Orthorhombic BaLaCd10 from first principles

This crystal was derived from BaLaAg10 (Pmmm; itself made from BaSn5 by substitution) by replacing Ag by Cd.

PBEsol: plane-wave DFT (VASP), gave the structure
PET-MAD-S 1.6: machine-learned potential, relaxed for itself

Computing times, on virtual CPUs of a shared server
Method | k-points | One run
PBEsol (VASP) | 7×5×4 | 2.3 min on 16 CPUs
PET-MAD-S 1.6 | n/a | under 1 s on 1 CPU
One run is the wall time to compute the 12-atom cell from scratch, at fixed geometry with those k-points, plus any analysis of its bands, orbitals and charges, which differs between methods.

A machine-learned potential finds that this structure, once disturbed, distorts and gains at least 10 meV per atom. The density of states is a broadened average over interpolated bands, and can be 20% or more from the value at the Fermi level itself.

The crystal is orthorhombic (Pmmm). Its primitive cell in extended XYZ format, in Å:
12
Lattice="4.9339 0 0 0 7.062 0 0 0 8.5827" pbc="T T T"
Cd 0 5.516 2.835
Cd 0 0 0
Cd 0 1.546 2.835
Cd 2.467 1.604 1.407
Cd 2.467 5.458 1.407
Cd 2.467 5.458 7.175
Cd 2.467 0 4.291
Cd 2.467 1.604 7.175
Cd 0 1.546 5.747
Cd 0 5.516 5.747
Ba 2.467 3.531 4.291
La 0 3.531 0

At 0 K, PET-MAD-S 1.6 finds almost no stiffness against one strain.

Property | Method and value
Formation energy (eV/atom) | PBEsol gives −0.189, PET-MAD-S 1.6 gives −0.236
Volume per atom (Å³) | PBEsol gives 24.92, PET-MAD-S 1.6 gives 25.55
Density of states within 0.4 eV of E_F (states/eV per atom) | PBEsol gives 0.53

It has no band gap in PBEsol.